Relaxed structures: Pb2SO4F2

In Pb2SO4F2, one F atom in 8 was replaced by Cl or Se. All runs used one cell of 36 atoms, in which the atoms and the lattice relaxed.

Pb2SO4F2 (C2/c), relaxed in HSE06:
{"group": "C2/c", "cell": {"a": 14.399, "b": 4.465, "c": 8.697, "beta": 107.86}, "sites": [["F", "8f", 0.2474, 0.4691, 0.6213], ["O", "8f", 0.0048, 0.2561, 0.3905], ["O", "8f", 0.0888, 0.3647, 0.7877], ["Pb", "8f", 0.1545, 0.0055, 0.076], ["S", "4e", 0, 0.4518, 0.25]]}

Pb2SO4F2 (C2/c), relaxed in PBEsol:
{"group": "C2/c", "cell": {"a": 14.301, "b": 4.419, "c": 8.602, "beta": 107.95}, "sites": [["F", "8f", 0.2466, 0.4709, 0.6214], ["O", "8f", 0.004, 0.2554, 0.3932], ["O", "8f", 0.0907, 0.3588, 0.7902], ["Pb", "8f", 0.1548, 0.0126, 0.0759], ["S", "4e", 0, 0.4546, 0.25]]}

Pb2SO4F2 (C2/c), relaxed in r2SCAN:
{"group": "C2/c", "cell": {"a": 14.319, "b": 4.434, "c": 8.643, "beta": 107.93}, "sites": [["F", "8f", 0.247, 0.4681, 0.6209], ["O", "8f", 0.0052, 0.2561, 0.3923], ["O", "8f", 0.0899, 0.361, 0.7877], ["Pb", "8f", 0.155, 0.0123, 0.0764], ["S", "4e", 0, 0.4536, 0.25]]}

Pb2SO4F2 (C2/c), relaxed in r2SCAN+rVV10:
{"group": "C2/c", "cell": {"a": 14.216, "b": 4.41, "c": 8.597, "beta": 108.0}, "sites": [["F", "8f", 0.2468, 0.4658, 0.6205], ["O", "8f", 0.0059, 0.257, 0.3933], ["O", "8f", 0.0906, 0.3582, 0.7872], ["Pb", "8f", 0.1553, 0.0161, 0.0768], ["S", "4e", 0, 0.4554, 0.25]]}

Pb2SO4F2 (C2/c), relaxed in HISS:
{"group": "C2/c", "cell": {"a": 14.32, "b": 4.437, "c": 8.63, "beta": 107.52}, "sites": [["F", "8f", 0.2474, 0.4661, 0.1207], ["O", "8f", 0.0066, 0.2599, 0.891], ["O", "8f", 0.0883, 0.3604, 0.2841], ["Pb", "8f", 0.1542, 0.004, 0.5772], ["S", "4e", 0, 0.4554, 0.75]]}

Cl substituting for F in Pb2SO4F2 (C2/c), 1 in 8, relaxed in HSE06:
36
Lattice="-7.3562 2.2899 -0.0322 0.0083 9.1856 0.1126 -4.7479 -2.4047 -8.4802" pbc="T T T"
Pb -9.922 -0.028 -7.989
Pb -10.035 4.689 -8.02
F -8.724 2.129 -7.46
O -5.144 3.455 -7.531
O -4.834 -1.042 -7.435
F -8.784 6.909 -7.368
O -6.582 0.358 -6.587
O -6.602 5.137 -6.607
S -5.452 4.257 -6.33
S -5.302 -0.301 -6.235
O -4.264 5.031 -5.931
O -4.287 0.671 -5.837
F -9.383 9.107 -5.322
Pb -7.972 1.898 -5.177
O -5.805 3.331 -5.219
F -9.436 4.743 -5.236
Pb -8.11 6.631 -5.01
O -5.556 7.91 -5.043
Pb -4.016 2.252 -3.718
Pb -4.011 6.46 -3.728
O -6.392 0.983 -3.281
O -6.434 5.579 -3.272
F -2.614 4.395 -3.19
Cl -2.77 -0.236 -3.118
O -7.977 8.642 -2.209
O -7.941 4.088 -2.147
S -6.694 4.854 -2.002
S -6.783 9.451 -1.933
O -5.547 3.993 -1.696
O -5.654 8.625 -1.472
F -3.577 6.476 -1.096
F -3.285 2.283 -1.015
O -6.888 5.856 -0.922
O -7.081 10.462 -0.88
Pb -2.054 4.694 -0.783
Pb -1.82 0.346 -0.51

Cl substituting for F in Pb2SO4F2 (C2/c), 1 in 8, relaxed in PBEsol:
36
Lattice="-7.277 2.2323 -0.0372 0.0124 8.968 0.074 -4.6944 -2.3162 -8.3262" pbc="T T T"
Pb -9.85 -0.05 -7.782
Pb -9.89 4.497 -7.764
O -5.05 3.34 -7.425
O -4.828 -1.075 -7.34
F -8.691 2.229 -7.341
F -8.709 6.75 -7.291
O -6.54 0.446 -6.555
O -6.506 5.101 -6.584
S -5.349 4.223 -6.26
S -5.275 -0.251 -6.164
O -4.135 5.007 -5.904
O -4.204 0.699 -5.803
F -9.242 4.582 -5.169
F -9.266 8.941 -5.238
O -5.716 3.364 -5.084
Pb -7.911 2.032 -5.032
O -5.565 7.789 -4.957
Pb -8.042 6.619 -4.865
Pb -3.996 2.264 -3.566
Pb -4.028 6.359 -3.577
O -6.307 1.03 -3.26
O -6.424 5.531 -3.253
Cl -2.759 -0.217 -3.106
F -2.588 4.303 -3.138
O -7.884 8.382 -2.306
O -7.844 3.863 -2.215
S -6.645 4.704 -2.014
S -6.671 9.174 -1.984
O -5.416 3.907 -1.758
O -5.526 8.321 -1.593
F -3.253 2.204 -1.031
F -3.422 6.43 -1.043
O -6.883 5.639 -0.867
O -6.969 10.125 -0.85
Pb -2.022 4.512 -0.705
Pb -1.855 9.138 -0.388

Cl substituting for F in Pb2SO4F2 (C2/c), 1 in 8, relaxed in r2SCAN:
36
Lattice="-7.3082 2.2434 -0.043 0.0035 8.9827 0.0655 -4.7147 -2.3072 -8.3611" pbc="T T T"
Pb -9.897 -0.045 -7.816
Pb -9.935 4.514 -7.798
O -5.09 3.364 -7.454
O -4.858 -1.062 -7.37
F -8.728 2.247 -7.375
F -8.762 6.778 -7.328
O -6.568 0.427 -6.559
O -6.53 5.116 -6.602
S -5.377 4.24 -6.292
S -5.292 -0.247 -6.195
O -4.238 0.716 -5.853
O -4.167 5.02 -5.947
F -9.342 8.989 -5.282
F -9.274 4.617 -5.188
Pb -7.944 2.054 -5.063
O -5.731 3.385 -5.12
O -5.555 7.81 -4.996
Pb -8.083 6.654 -4.887
Pb -4.017 2.283 -3.577
Pb -4.062 6.376 -3.601
O -6.341 1.027 -3.272
O -6.485 5.551 -3.272
F -2.59 4.313 -3.154
Cl -2.776 -0.212 -3.126
O -7.917 8.402 -2.328
O -7.862 3.877 -2.215
S -6.677 4.728 -2.036
S -6.711 9.194 -2.009
O -5.443 3.947 -1.799
O -5.574 8.343 -1.616
F -3.279 2.2 -1.042
F -3.419 6.462 -1.024
O -6.902 5.657 -0.893
O -7.011 10.141 -0.886
Pb -2.034 4.529 -0.718
Pb -1.88 9.142 -0.397

Cl substituting for F in Pb2SO4F2 (C2/c), 1 in 8, relaxed in r2SCAN+rVV10:
36
Lattice="-7.2792 2.2213 -0.0471 -0.0014 8.8778 0.0279 -4.6886 -2.2436 -8.2704" pbc="T T T"
Pb -9.86 0.001 -7.719
Pb -9.897 4.486 -7.695
O -5.06 3.341 -7.391
O -4.844 -1.049 -7.306
F -8.704 2.275 -7.304
F -8.742 6.72 -7.298
O -6.495 5.103 -6.552
O -6.547 0.457 -6.505
S -5.34 4.233 -6.24
S -5.272 -0.217 -6.142
O -4.125 5.014 -5.912
O -4.212 0.745 -5.814
F -9.316 8.936 -5.256
F -9.205 4.58 -5.169
O -5.689 3.396 -5.056
Pb -7.913 2.131 -4.979
O -5.535 7.748 -4.966
Pb -8.052 6.683 -4.838
Pb -3.998 2.286 -3.532
Pb -4.083 6.32 -3.545
O -6.295 1.043 -3.257
O -6.494 5.521 -3.275
Cl -2.781 -0.196 -3.117
F -2.567 4.281 -3.129
O -7.88 8.29 -2.399
O -7.808 3.765 -2.269
S -6.672 4.67 -2.055
S -6.672 9.071 -2.056
O -5.398 3.947 -1.81
O -5.537 8.204 -1.687
F -3.256 2.172 -1.045
F -3.318 6.49 -0.966
O -6.945 5.57 -0.9
O -6.976 9.984 -0.908
Pb -2.037 4.452 -0.698
Pb -1.92 8.945 -0.426

Cl substituting for F in Pb2SO4F2 (C2/c), 1 in 8, relaxed in HISS:
36
Lattice="-7.3143 2.2702 -0.0343 0.008 9.1057 0.1123 -4.7236 -2.3841 -8.4233" pbc="T T T"
Pb -9.975 4.626 -7.952
Pb -9.884 -0.04 -7.93
O -5.118 3.441 -7.494
O -4.82 -1.01 -7.393
F -8.696 2.128 -7.415
F -8.756 6.851 -7.318
O -6.556 5.114 -6.559
O -6.554 0.369 -6.522
S -5.413 4.236 -6.298
S -5.274 -0.28 -6.195
O -4.231 5.006 -5.91
O -4.268 0.693 -5.807
F -9.354 9.063 -5.283
O -5.755 3.316 -5.196
F -9.341 4.682 -5.175
Pb -7.94 1.925 -5.14
Pb -8.057 6.59 -4.963
O -5.501 7.851 -5.011
Pb -3.998 2.234 -3.676
Pb -3.991 6.404 -3.698
O -6.361 0.957 -3.269
O -6.427 5.513 -3.27
F -2.585 4.344 -3.166
Cl -2.769 -0.245 -3.093
O -7.933 8.547 -2.197
O -7.899 4.032 -2.114
S -6.66 4.795 -2.002
S -6.746 9.353 -1.927
O -5.513 3.942 -1.718
O -5.629 8.532 -1.464
F -3.537 6.423 -1.073
F -3.279 2.242 -1.016
O -6.827 5.795 -0.931
O -7.043 10.361 -0.888
Pb -2.033 4.638 -0.771
Pb -1.815 9.42 -0.382

Se substituting for F in Pb2SO4F2 (C2/c), 1 in 8, spin-polarized, relaxed in HSE06:
36
Lattice="-7.396 2.2729 -0.1161 0.0447 9.232 0.1612 -4.8972 -2.4798 -8.6227" pbc="T T T"
Pb -10.07 -0.096 -8.187
Pb -10.226 4.685 -8.245
O -5.32 3.37 -7.686
F -8.965 6.848 -7.565
O -4.876 -0.986 -7.502
F -8.819 2.008 -7.506
O -6.683 5.151 -6.798
O -6.711 0.27 -6.61
S -5.652 4.15 -6.478
S -5.379 -0.315 -6.286
O -4.43 4.778 -5.952
O -4.431 0.731 -5.89
F -9.537 8.981 -5.504
O -6.182 3.228 -5.437
F -9.49 4.665 -5.389
Pb -8.127 1.741 -5.303
Pb -8.182 6.532 -5.175
O -5.527 7.915 -5.061
Pb -4.131 2.248 -3.898
Pb -4.048 6.357 -3.818
O -6.403 1.012 -3.374
O -6.503 5.549 -3.386
F -2.491 4.408 -3.23
Se -2.945 -0.264 -3.067
O -7.942 8.697 -2.277
O -7.986 4.098 -2.195
S -6.741 4.874 -2.085
S -6.763 9.514 -1.986
O -5.589 4.034 -1.751
O -5.619 8.686 -1.533
F -3.67 6.425 -1.15
O -6.935 5.917 -1.045
F -3.253 2.383 -0.945
O -7.061 10.503 -0.919
Pb -2.043 4.705 -0.844
Pb -1.788 0.419 -0.479

Se substituting for F in Pb2SO4F2 (C2/c), 1 in 8, spin-polarized, relaxed in PBEsol:
36
Lattice="-7.2897 2.2344 -0.0961 0.0397 9.0624 0.1659 -4.8072 -2.4397 -8.4329" pbc="T T T"
Pb -9.968 -0.162 -7.965
Pb -9.999 4.459 -7.872
O -5.191 3.251 -7.505
O -4.836 -1.066 -7.389
F -8.848 6.7 -7.388
F -8.755 2.119 -7.337
O -6.618 5.055 -6.701
O -6.627 0.344 -6.591
S -5.524 4.114 -6.337
S -5.318 -0.296 -6.201
O -4.3 4.823 -5.887
O -4.311 0.723 -5.839
F -9.313 4.562 -5.279
F -9.303 8.825 -5.316
O -6.003 3.244 -5.202
Pb -7.998 1.803 -5.111
Pb -8.04 6.519 -4.991
O -5.544 7.818 -4.917
Pb -4.021 2.265 -3.684
Pb -3.996 6.279 -3.622
O -6.327 1.035 -3.334
O -6.418 5.528 -3.286
Se -2.833 -0.275 -3.098
F -2.463 4.287 -3.134
O -7.843 8.471 -2.256
O -7.902 3.982 -2.181
S -6.66 4.772 -2.011
S -6.654 9.291 -1.947
O -5.476 3.929 -1.717
O -5.48 8.475 -1.542
F -3.546 6.338 -1.096
F -3.286 2.287 -1.033
O -6.866 5.765 -0.907
O -6.961 10.26 -0.831
Pb -2.011 4.541 -0.716
Pb -1.794 9.362 -0.316

Se substituting for F in Pb2SO4F2 (C2/c), 1 in 8, spin-polarized, relaxed in r2SCAN:
36
Lattice="-7.3285 2.2314 -0.1114 0.0469 9.072 0.1576 -4.85 -2.4374 -8.485" pbc="T T T"
Pb -10.038 -0.174 -8.025
Pb -10.072 4.472 -7.957
O -5.242 3.261 -7.568
F -8.913 6.703 -7.451
O -4.862 -1.017 -7.425
F -8.8 2.103 -7.387
O -6.633 5.07 -6.749
O -6.668 0.336 -6.592
S -5.567 4.106 -6.396
S -5.349 -0.281 -6.229
O -4.365 0.748 -5.862
O -4.338 4.786 -5.931
F -9.408 8.843 -5.383
O -6.067 3.233 -5.286
F -9.325 4.543 -5.298
Pb -8.065 1.817 -5.167
Pb -8.085 6.513 -5.032
O -5.534 7.825 -4.973
Pb -4.066 2.282 -3.728
Pb -4.022 6.276 -3.673
O -6.351 1.027 -3.346
O -6.471 5.509 -3.337
F -2.455 4.296 -3.16
Se -2.896 -0.267 -3.071
O -7.865 8.482 -2.301
O -7.932 3.989 -2.191
S -6.693 4.775 -2.054
S -6.687 9.301 -1.981
O -5.514 3.936 -1.768
O -5.528 8.482 -1.557
F -3.571 6.331 -1.104
F -3.306 2.299 -1.029
O -6.876 5.778 -0.968
O -7.005 10.263 -0.875
Pb -2.02 4.547 -0.745
Pb -1.781 9.393 -0.299

Se substituting for F in Pb2SO4F2 (C2/c), 1 in 8, spin-polarized, relaxed in r2SCAN+rVV10:
36
Lattice="-7.2916 2.2066 -0.1159 0.0422 8.9551 0.1295 -4.8225 -2.3788 -8.4006" pbc="T T T"
Pb -10.004 -0.155 -7.929
Pb -10.009 4.415 -7.847
O -5.21 3.229 -7.514
O -4.844 -1.001 -7.37
F -8.879 6.625 -7.403
F -8.789 2.125 -7.321
O -6.592 5.049 -6.707
O -6.646 0.367 -6.544
S -5.522 4.09 -6.353
S -5.331 -0.252 -6.179
O -4.286 4.773 -5.913
O -4.336 0.77 -5.819
F -9.194 4.449 -5.256
F -9.383 8.781 -5.349
O -6.013 3.238 -5.225
Pb -8.051 1.908 -5.085
Pb -8.026 6.508 -4.978
O -5.521 7.741 -4.945
Pb -4.047 2.289 -3.67
Pb -4.012 6.2 -3.629
O -6.316 1.052 -3.332
O -6.461 5.467 -3.336
F -2.424 4.233 -3.13
Se -2.901 -0.257 -3.048
O -7.826 8.351 -2.368
O -7.884 3.889 -2.22
S -6.67 4.71 -2.065
S -6.656 9.172 -2.019
O -5.465 3.902 -1.786
O -5.495 8.354 -1.605
F -3.308 2.264 -1.057
F -3.505 6.303 -1.067
O -6.874 5.692 -0.966
O -6.994 10.105 -0.892
Pb -2.018 4.467 -0.72
Pb -1.802 9.238 -0.315
